Relaxed structures: Al2Te3

In Al2Te3, one Al atom in 24 (site 2 of 2) was replaced by Ge, Hg or Pb. All runs used one cell of 60 atoms, in which the atoms and the lattice relaxed.

Al2Te3 (Cc), relaxed in r2SCAN:
{"group": "Cc", "cell": {"a": 7.318, "b": 12.88, "c": 7.282, "beta": 108.49}, "sites": [["Al", "4a", 0.4691, 0.2498, 0.9974], ["Al", "4a", 0.4997, 0.4145, 0.4999], ["Te", "4a", 0.3385, 0.422, 0.1155], ["Te", "4a", 0.3562, 0.2434, 0.6111], ["Te", "4a", 0.3667, 0.0853, 0.1364]]}

Al2Te3 (Cc), relaxed in PBEsol:
{"group": "Cc", "cell": {"a": 7.209, "b": 12.653, "c": 7.198, "beta": 108.67}, "sites": [["Al", "4a", 0.4696, 0.25, 0.9969], ["Al", "4a", 0.4997, 0.4134, 0.4997], ["Te", "4a", 0.3278, 0.4229, 0.1124], ["Te", "4a", 0.3605, 0.2365, 0.6077], ["Te", "4a", 0.3727, 0.0822, 0.1435]]}

Al2Te3 (Cc), relaxed in r2SCAN+rVV10:
{"group": "Cc", "cell": {"a": 7.261, "b": 12.741, "c": 7.238, "beta": 108.6}, "sites": [["Al", "4a", 0.4696, 0.2491, 0.9975], ["Al", "4a", 0.4995, 0.4144, 0.4999], ["Te", "4a", 0.334, 0.4219, 0.1143], ["Te", "4a", 0.358, 0.2406, 0.61], ["Te", "4a", 0.3691, 0.0828, 0.1385]]}

Ge substituting for Al (site 2 of 2) in Al2Te3 (Cc), 1 in 24, relaxed in r2SCAN:
60
Lattice="8.6824 6.4421 6.9443 -8.6894 6.4412 -6.9347 -4.5988 0.0129 13.8301" pbc="T T T"
Te -6.039 7.548 -0.949
Te -2.218 5.443 -0.797
Te -2.374 9.751 -0.796
Al -0.015 1.109 -0.004
Al -3.667 7.55 -0.008
Al -3.442 3.229 0.055
Te -7.176 5.331 2.516
Te 0.167 5.352 2.516
Te 0.283 1.012 2.651
Te -3.477 3.147 2.72
Te -3.369 7.458 2.651
Te 0.052 9.601 2.658
Al -1.2 11.809 3.446
Al -0.909 3.245 3.49
Al -4.801 5.346 3.463
Al 2.541 5.314 3.451
Al -4.608 9.672 3.471
Ge 2.731 9.655 3.513
Te -8.327 7.522 5.971
Te -0.98 7.563 5.978
Te 6.293 7.557 6.008
Te -4.514 5.443 6.116
Te 2.812 5.452 6.115
Te -4.65 9.748 6.142
Te -0.875 11.894 6.103
Te -0.98 3.318 6.157
Te 2.665 9.821 6.309
Al -2.298 1.117 6.916
Al -5.751 3.227 6.931
Al 1.59 3.233 6.942
Al -5.956 7.55 6.917
Al 1.384 7.569 6.946
Al -2.077 9.667 6.936
Te -2.163 5.348 9.43
Te -9.469 5.434 9.417
Te 5.115 5.367 9.447
Te -2.009 1.014 9.571
Te 1.515 3.127 9.61
Te -5.815 3.156 9.603
Te 1.653 7.435 9.603
Te -5.64 7.465 9.57
Te -2.141 9.589 9.61
Al -3.24 3.233 10.387
Al 0.205 5.325 10.378
Al -7.1 5.371 10.376
Al -6.902 9.666 10.371
Al 0.424 9.652 10.418
Al -3.458 11.788 10.377
Te -3.314 7.56 12.913
Te 4.009 7.55 12.927
Te 0.503 5.415 13.025
Te -3.173 11.899 13.032
Te -3.292 3.313 13.057
Te 0.36 9.736 13.088
Al -0.723 3.204 13.849
Al -4.411 9.686 13.841
Al -0.938 7.519 13.85
Te 2.866 5.343 16.351
Te -0.78 3.095 16.519
Te -0.538 7.349 16.469

Ge substituting for Al (site 2 of 2) in Al2Te3 (Cc), 1 in 24, relaxed in PBEsol:
60
Lattice="8.5313 6.3337 6.822 -8.5321 6.3213 -6.8094 -4.5708 0.0138 13.6505" pbc="T T T"
Te -5.966 7.37 -0.968
Te -2.106 5.358 -0.756
Te -2.362 9.667 -0.743
Al -0.021 1.103 -0.003
Al -3.603 7.43 0.005
Al -3.408 3.181 0.054
Te -7.094 5.256 2.432
Te 0.126 5.292 2.434
Te 0.339 0.981 2.637
Te -3.244 7.316 2.649
Te -3.481 2.998 2.706
Te 0.055 9.337 2.677
Al -0.918 3.18 3.445
Al -4.731 5.237 3.425
Al 2.491 5.19 3.395
Al -4.542 9.499 3.442
Ge 2.721 9.51 3.438
Al -1.171 11.576 3.415
Te -8.238 7.339 5.86
Te -1.024 7.381 5.857
Te 6.144 7.391 5.856
Te 2.819 5.364 6.044
Te -1.027 3.346 6.097
Te -4.393 5.357 6.065
Te -4.635 9.669 6.097
Te -0.806 11.696 6.056
Te 2.55 9.741 6.202
Al -2.29 1.113 6.831
Al 1.538 3.176 6.844
Al -5.879 7.432 6.841
Al 1.338 7.449 6.835
Al -5.693 3.176 6.856
Al -2.071 9.499 6.856
Te 5.002 5.311 9.246
Te -2.186 5.292 9.255
Te -9.378 5.447 9.281
Te -1.941 0.988 9.471
Te -5.803 3.024 9.512
Te 1.43 2.982 9.495
Te -5.492 7.334 9.478
Te 1.674 7.291 9.48
Te -2.173 9.332 9.513
Al 0.174 5.215 10.23
Al -7.017 5.286 10.249
Al -3.232 3.175 10.258
Al -6.822 9.496 10.256
Al 0.387 9.475 10.277
Al -3.433 11.566 10.251
Te -3.329 7.385 12.695
Te 3.876 7.383 12.688
Te -3.322 3.344 12.913
Te 0.529 5.326 12.864
Te 0.27 9.65 12.933
Te -3.091 11.7 12.893
Al -0.757 3.143 13.658
Al -0.962 7.39 13.663
Al -4.377 9.513 13.683
Te 2.744 5.303 16.067
Te -0.849 2.938 16.314
Te -0.52 7.192 16.269

Hg substituting for Al (site 2 of 2) in Al2Te3 (Cc), 1 in 24, relaxed in r2SCAN:
60
Lattice="8.724 6.4525 6.925 -8.7139 6.4419 -6.9277 -4.5841 -0.0066 13.7642" pbc="T T T"
Te -6.045 7.484 -0.94
Te -2.214 5.418 -0.813
Te -2.382 9.75 -0.817
Al -0.019 1.091 -0.006
Al -3.479 3.201 0.021
Al -3.642 7.533 -0.041
Te 0.166 5.35 2.501
Te 0.266 0.985 2.642
Te -7.199 5.372 2.562
Te -3.365 7.456 2.618
Te 0.032 9.567 2.641
Te -3.474 3.137 2.691
Al -4.78 5.339 3.426
Al 2.554 5.363 3.42
Al -4.606 9.678 3.416
Hg 2.804 9.795 3.406
Al -1.206 11.762 3.374
Al -0.904 3.233 3.459
Te -8.317 7.442 5.999
Te -0.956 7.533 5.959
Te 6.338 7.548 5.97
Te -0.864 11.874 6.04
Te -0.97 3.29 6.126
Te -4.489 5.414 6.077
Te 2.824 5.433 6.089
Te -4.633 9.742 6.09
Te 2.691 9.815 6.299
Al -2.293 1.084 6.872
Al -5.751 3.206 6.888
Al 1.602 3.21 6.889
Al -5.897 7.537 6.879
Al 1.423 7.581 6.909
Al -2.051 9.651 6.883
Te -9.384 5.671 9.348
Te -2.147 5.334 9.377
Te 5.109 5.397 9.418
Te -2.006 0.997 9.529
Te -5.547 7.508 9.518
Te 1.531 3.107 9.573
Te -5.811 3.156 9.553
Te 1.669 7.44 9.576
Te -2.108 9.589 9.558
Al -3.232 3.221 10.332
Al 0.222 5.321 10.326
Al -7.031 5.42 10.287
Al -6.886 9.681 10.288
Al -3.433 11.778 10.326
Al 0.444 9.657 10.382
Te -3.279 7.543 12.838
Te 4.052 7.538 12.867
Te -3.268 3.279 13.001
Te 0.529 5.392 12.965
Te -3.157 11.862 12.976
Te 0.389 9.723 13.062
Al -0.701 3.188 13.785
Al -0.92 7.493 13.825
Al -4.411 9.646 13.795
Te 2.92 5.366 16.287
Te -0.509 7.361 16.415
Te -0.75 3.111 16.453

Hg substituting for Al (site 2 of 2) in Al2Te3 (Cc), 1 in 24, relaxed in PBEsol:
60
Lattice="8.5821 6.3348 6.8104 -8.5731 6.3303 -6.8175 -4.5391 -0.0108 13.5776" pbc="T T T"
Te -5.972 7.305 -0.973
Te -2.105 5.328 -0.782
Te -2.383 9.666 -0.778
Al -0.022 1.086 -0.008
Al -3.434 3.151 0.02
Al -3.582 7.411 -0.037
Te 0.13 5.3 2.414
Te -7.128 5.332 2.502
Te 0.329 0.953 2.625
Te -3.243 7.311 2.608
Te 0.002 9.303 2.635
Te -3.464 2.99 2.677
Al -1.19 11.536 3.327
Al -0.9 3.174 3.412
Al -4.713 5.23 3.382
Al 2.512 5.267 3.359
Al -4.545 9.501 3.374
Hg 2.736 9.617 3.37
Te -0.981 7.351 5.824
Te 6.202 7.367 5.823
Te -8.231 7.25 5.889
Te -4.358 5.324 6.018
Te 2.84 5.347 6.016
Te -4.616 9.655 6.034
Te -0.791 11.67 5.976
Te -1.001 3.315 6.066
Te 2.594 9.735 6.223
Al -2.271 1.076 6.779
Al -5.68 3.149 6.799
Al 1.567 3.147 6.787
Al -5.821 7.411 6.791
Al 1.387 7.461 6.801
Al -2.041 9.476 6.788
Te -2.156 5.279 9.197
Te 4.997 5.336 9.224
Te -9.294 5.591 9.178
Te -1.926 0.965 9.421
Te -5.781 3.008 9.449
Te -5.418 7.361 9.417
Te -2.132 9.324 9.448
Te 1.458 2.963 9.458
Te 1.701 7.3 9.454
Al -6.954 5.304 10.146
Al -3.21 3.16 10.192
Al 0.205 5.214 10.175
Al -6.813 9.503 10.152
Al 0.415 9.486 10.231
Al -3.404 11.548 10.181
Te -3.275 7.362 12.612
Te 3.943 7.355 12.625
Te -3.281 3.306 12.847
Te 0.569 5.302 12.801
Te -3.067 11.655 12.817
Te 0.323 9.634 12.898
Al -0.718 3.123 13.589
Al -0.926 7.371 13.632
Al -4.373 9.469 13.61
Te 2.818 5.308 16.004
Te -0.813 2.973 16.245
Te -0.462 7.238 16.212

Pb substituting for Al (site 2 of 2) in Al2Te3 (Cc), 1 in 24, relaxed in r2SCAN:
60
Lattice="8.7248 6.4839 6.9808 -8.7167 6.4543 -6.9637 -4.5912 0.0156 13.8628" pbc="T T T"
Te -6.053 7.573 -0.962
Te -2.237 5.46 -0.809
Te -2.396 9.776 -0.834
Al -0.025 1.108 -0.009
Al -3.678 7.569 -0.023
Al -3.442 3.242 0.098
Te 0.19 5.355 2.526
Te -7.207 5.35 2.606
Te -3.397 7.481 2.645
Te -0.11 9.64 2.615
Te 0.259 1 2.651
Te -3.456 3.173 2.759
Al -1.259 11.875 3.433
Al -0.887 3.256 3.516
Al 2.566 5.308 3.458
Al -4.805 5.364 3.493
Al -4.618 9.709 3.468
Pb 2.785 9.78 3.523
Te -8.293 7.567 5.962
Te -0.933 7.611 6.001
Te -4.511 5.459 6.145
Te 2.827 5.475 6.131
Te 6.317 7.616 6.053
Te -4.623 9.779 6.145
Te -0.877 11.948 6.094
Te -0.963 3.323 6.181
Te 2.684 9.886 6.551
Al -2.295 1.122 6.935
Al -5.925 7.589 6.941
Al -5.761 3.244 6.96
Al 1.611 3.248 6.961
Al 1.417 7.594 7.014
Al -2.049 9.712 6.953
Te -9.308 5.708 9.278
Te -2.156 5.349 9.457
Te 5.075 5.424 9.485
Te -2.005 1.013 9.593
Te 1.533 3.135 9.629
Te -5.817 3.2 9.635
Te -5.545 7.548 9.587
Te -2.104 9.638 9.633
Te 1.657 7.443 9.669
Al -3.236 3.233 10.413
Al 0.211 5.322 10.407
Al -7.035 5.471 10.374
Al -6.887 9.707 10.369
Al -3.428 11.83 10.408
Al 0.448 9.675 10.48
Te 0.522 5.41 13.043
Te -3.298 7.601 12.969
Te 4.047 7.608 12.995
Te -3.274 3.307 13.087
Te 0.382 9.746 13.149
Te -3.17 11.943 13.07
Al -0.703 3.21 13.887
Al -0.909 7.511 13.885
Al -4.436 9.733 13.853
Te 2.929 5.376 16.4
Te -0.431 7.246 16.47
Te -0.744 3.095 16.559

Pb substituting for Al (site 2 of 2) in Al2Te3 (Cc), 1 in 24, relaxed in PBEsol:
60
Lattice="8.5718 6.3694 6.8661 -8.5628 6.3338 -6.8446 -4.5587 0.02 13.6907" pbc="T T T"
Te -5.979 7.398 -0.985
Te -2.136 5.369 -0.776
Te -2.392 9.69 -0.786
Al -0.033 1.105 -0.008
Al -3.615 7.448 -0.01
Al -3.411 3.193 0.109
Te 0.147 5.303 2.44
Te 0.325 0.971 2.636
Te -7.136 5.296 2.56
Te -3.274 7.33 2.644
Te -0.122 9.371 2.625
Te -3.451 3.02 2.758
Al 2.516 5.211 3.401
Al -4.549 9.53 3.44
Al -1.23 11.64 3.401
Al -0.884 3.196 3.475
Al -4.735 5.25 3.464
Pb 2.755 9.611 3.495
Te -8.215 7.38 5.87
Te -0.971 7.431 5.877
Te 6.162 7.446 5.914
Te -0.809 11.744 6.047
Te -1.003 3.354 6.126
Te -4.388 5.371 6.103
Te 2.833 5.397 6.059
Te -4.613 9.693 6.101
Te 2.563 9.821 6.501
Al -2.279 1.119 6.851
Al -5.701 3.189 6.889
Al 1.565 3.197 6.864
Al -5.854 7.464 6.874
Al 1.371 7.481 6.914
Al -2.046 9.538 6.874
Te -9.202 5.629 9.083
Te -2.172 5.295 9.288
Te 4.965 5.361 9.289
Te -1.931 0.986 9.496
Te 1.455 2.992 9.517
Te -5.796 3.058 9.549
Te -5.42 7.407 9.506
Te -2.136 9.373 9.538
Te 1.689 7.294 9.553
Al -6.962 5.363 10.247
Al -3.221 3.176 10.287
Al 0.186 5.212 10.269
Al -6.821 9.535 10.257
Al 0.411 9.485 10.341
Al -3.402 11.601 10.285
Te -3.313 7.427 12.755
Te 3.918 7.433 12.769
Te -3.303 3.344 12.945
Te 0.548 5.324 12.892
Te -3.093 11.744 12.933
Te 0.298 9.657 12.991
Al -0.741 3.158 13.712
Al -0.933 7.392 13.706
Al -4.405 9.561 13.7
Te 2.813 5.325 16.12
Te -0.399 7.119 16.275
Te -0.826 2.962 16.368

Pb substituting for Al (site 2 of 2) in Al2Te3 (Cc), 1 in 24, relaxed in r2SCAN+rVV10:
60
Lattice="8.6409 6.4132 6.913 -8.6327 6.3858 -6.8981 -4.5799 0.0133 13.7713" pbc="T T T"
Te -6.014 7.459 -0.965
Te -2.187 5.397 -0.79
Te -2.387 9.708 -0.811
Al -0.024 1.097 -0.008
Al -3.645 7.489 -0.017
Al -3.425 3.197 0.094
Te 0.157 5.332 2.493
Te 0.286 0.993 2.643
Te -7.173 5.326 2.585
Te -3.345 7.398 2.641
Te -0.106 9.494 2.617
Te -3.459 3.097 2.748
Al 2.528 5.25 3.427
Al -4.585 9.612 3.449
Al -1.238 11.74 3.417
Al -0.898 3.227 3.491
Al -4.776 5.302 3.473
Pb 2.779 9.677 3.479
Te -8.25 7.458 5.905
Te -0.961 7.49 5.944
Te 6.24 7.499 5.978
Te -0.986 3.321 6.146
Te -4.458 5.398 6.116
Te 2.819 5.415 6.086
Te -4.615 9.711 6.116
Te -0.846 11.816 6.068
Te 2.624 9.816 6.485
Al -2.289 1.109 6.891
Al -5.733 3.2 6.919
Al 1.581 3.204 6.902
Al -5.893 7.508 6.897
Al -2.051 9.597 6.906
Al 1.388 7.514 6.951
Te -9.271 5.694 9.228
Te -2.171 5.325 9.381
Te 5.021 5.39 9.389
Te -1.976 1.007 9.541
Te -5.494 7.469 9.535
Te -5.811 3.13 9.584
Te 1.491 3.067 9.558
Te 1.66 7.366 9.598
Te -2.119 9.494 9.577
Al -3.237 3.208 10.345
Al 0.195 5.264 10.325
Al -7 5.411 10.312
Al -6.851 9.614 10.308
Al -3.408 11.699 10.345
Al 0.423 9.577 10.402
Te -3.31 7.483 12.863
Te 3.975 7.491 12.879
Te -3.291 3.308 13.009
Te 0.529 5.348 12.952
Te -3.131 11.811 12.998
Te 0.334 9.677 13.063
Al -0.726 3.167 13.782
Al -0.924 7.426 13.781
Al -4.422 9.616 13.769
Te 2.873 5.348 16.263
Te -0.783 3.033 16.444
Te -0.429 7.151 16.357
